Crystal record: Sc3Ni4Ge2Si2 (Immm)

The starting structure is that of Sc3Ni4Ge4 (Immm), with the Ge on one of its sites replaced by Si.

VASP relaxed the atoms and the lattice in PBE, with PBE PAW potentials (Si, Sc_sv, Ni_pv, Ge_d), a 520 eV cutoff, Gaussian smearing of 0.1 eV and 7×7×7 k-points along the computed cell's own vectors. The spins are collinear and spin–orbit coupling is left out, so no moment has an orbital part. An atom's moment is the part within a sphere round it, so the atoms' moments needn't add up to the cell's.

Computing times, on virtual CPUs of a shared Intel Xeon server
Method | k-points | Work | Runs | Total CPU time
PBE (VASP) | 7×7×7 | 1 cell of 11 atoms, relaxed | 6 | 5.5 h
A total includes any relaxation, mostly from another method's geometry, and further runs for band edges, spin states, other properties or references, whose cells and meshes can differ.

The PBE formation energy is against the pure elements, each relaxed by the same method, and has no fitted corrections. In a test on known compounds, such values lay typically 0.05 eV per atom from measured enthalpies, and over 0.18 in one case of ten. It doesn't show whether the crystal is stable against other compounds.

The crystal is orthorhombic, Immm (No. 71), with a = 3.849 Å, b = 6.529 Å, c = 12.854 Å. These and the sites are of the conventional cell, and the computed one has 11 atoms.

Element | Site | Position | Spin moment in PBE (μB)
Si | 4i | 0, 0, 0.2193 | 0.00
Sc | 4j | 0, 1/2, 0.1268 | 0.00
Sc | 2a | 0, 0, 0 | 0.00
Ni | 8l | 0, 0.3037, 0.3187 | 0.00
Ge | 4h | 0, 0.1974, 1/2 | 0.00

Net spin moment of the 11-atom cell: PBE gives 0.00 μB
Formation energy: PBE gives −0.825 eV/atom
Volume: PBE gives 14.68 Å³ per atom

In PBE the state given has no atom with a moment of 0.1 μB or more, and no gap or one of under 0.1 eV. Its spins started with sizes of 1.5 μB on Ni. The crystal was first relaxed from a start with parallel spins, and two other patterns of signs were then tried at that geometry. Both ended with much the same moments as the first. An order that wasn't tried may lie lower. The relaxation kept the symmetry of the atoms and their starting spins. Any distortions of under 0.02 Å were then averaged out.